Relaxed structures: In2PSb

In In2PSb, every In atom was replaced by Al or Ga. Each began in the structure of In2PSb, and the atoms and the lattice relaxed within its symmetry.

Ga2PSb (R3m), held on the lattice of In2PSb, relaxed in PBE:
{"group": "R3m", "cell": {"a": 4.449, "c": 21.912}, "sites": [["Ga", "3a", 0, 0, 0.5072], ["Ga", "3a", 0, 0, 0.9921], ["P", "3a", 0, 0, 0.8773], ["Sb", "3a", 0, 0, 0.3735]]}
